Relaxed structures: Mn6MgInC2

In Mn6MgInC2, the spins of the Mn atoms were started parallel, alternating in sign from one plane of Mn to the next, or absent. The atoms, the lattice and the sizes of the moments relaxed in each state.

Mn6MgInC2 (Fm-3m), spins ferromagnetic, relaxed in PBEsol (VASP):
{"group": "Fm-3m", "cell": {"a": 7.697}, "sites": [["C", "8c", 0.25, 0.25, 0.25], ["In", "4b", 0, 0, 0.5], ["Mg", "4a", 0, 0, 0], ["Mn", "24d", 0, 0.25, 0.25]]}

Mn6MgInC2 (Fm-3m), spins ferromagnetic, relaxed in MS2 (VASP) (doubtful):
{"group": "Fm-3m", "cell": {"a": 8.015}, "sites": [["C", "8c", 0.25, 0.25, 0.25], ["In", "4b", 0, 0, 0.5], ["Mg", "4a", 0, 0, 0], ["Mn", "24d", 0, 0.25, 0.25]]}

Mn6MgInC2 (started in Fm-3m), spins alternating (111) planes, relaxed in PBEsol (VASP):
{"group": "R-3m", "cell": {"a": 5.389, "c": 13.684}, "sites": [["C", "6c", 0, 0, 0.2506], ["In", "3a", 0, 0, 0], ["Mg", "3b", 0, 0, 0.5], ["Mn", "9d", 0, 0.5, 0.5], ["Mn", "9e", 0, 0.5, 0]]}

Mn6MgInC2 (Fm-3m), no spin, relaxed in PBEsol (VASP):
{"group": "Fm-3m", "cell": {"a": 7.624}, "sites": [["C", "8c", 0.25, 0.25, 0.25], ["In", "4b", 0, 0, 0.5], ["Mg", "4a", 0, 0, 0], ["Mn", "24d", 0, 0.25, 0.25]]}

Mn6MgInC2 (Fm-3m), no spin, relaxed in MS2 (VASP):
{"group": "Fm-3m", "cell": {"a": 7.669}, "sites": [["C", "8c", 0.25, 0.25, 0.25], ["In", "4b", 0, 0, 0.5], ["Mg", "4a", 0, 0, 0], ["Mn", "24d", 0, 0.25, 0.25]]}
